Crystal record: Ta2NbN3 (Amm2)

The starting structure is that of TaN (P-6m2), with 1/3 of the Ta replaced by Nb in one ordered arrangement.

How was it computed?
Structure relaxed by PBEsol in a DFT program. Relaxed separately: the machine-learned potential SevenNet-0.

Computing times, on virtual CPUs of a shared Intel Xeon (Granite Rapids) server
Method | k-points | One run
PBEsol | 13×13×13 | 3.4 min on 1 CPU
r2SCAN+rVV10+SOC | 13×13×13 | 1.7 min on 16 CPUs
SevenNet-0 | n/a | under 1 s on 1 CPU
One run is the wall time to compute the 6-atom cell from scratch, at fixed geometry with those k-points, plus any analysis of its bands, orbitals and charges, which differs between methods.

The density of states is a broadened average over interpolated bands, and can be 20% or more from the value at the Fermi level itself. The orbitals' densities at the program's own Fermi level add up to more than the PBEsol density of states. Two such values in three are over 10% too low, and some by half.

What does the calculation predict?
Formation energy (eV/atom): PBEsol gives −1.335, SevenNet-0 gives −1.018
Volume per atom (Å³): PBEsol gives 10.64, SevenNet-0 gives 11.01
Bulk modulus (GPa): SevenNet-0 gives 331
Density of states at E_F (states/eV per atom): PBEsol gives 0.06

It has no band gap in PBEsol, and the states at the Fermi level are mainly Ta d and Nb d.

What is known of its stability?
At 0 K, SevenNet-0 finds no imaginary vibration in a supercell of 24 atoms.

Where are the atoms?
The crystal is orthorhombic, Amm2 (No. 38), with a = 2.867 Å, b = 2.928 Å, c = 15.215 Å. Its sites are N 2a (0, 0, 0.4432), 2a (0, 0, 0.7778), 2a (0, 0, 0.1123); Nb 2b (1/2, 0, 0.9996); Ta 2b (1/2, 0, 0.3336), 2b (1/2, 0, 0.6668).